Relaxed structures: NbC

In NbC, a fraction x of the Nb atoms was replaced by Ta. Every composition used one cell of 8 atoms with 4 of these sites, and the atoms and the lattice relaxed.

Ta3NbC4 (Pm-3m), relaxed in r2SCAN (VASP):
{"group": "Pm-3m", "cell": {"a": 4.478}, "sites": [["C", "1b", 0.5, 0.5, 0.5], ["C", "3d", 0, 0, 0.5], ["Nb", "1a", 0, 0, 0], ["Ta", "3c", 0, 0.5, 0.5]]}
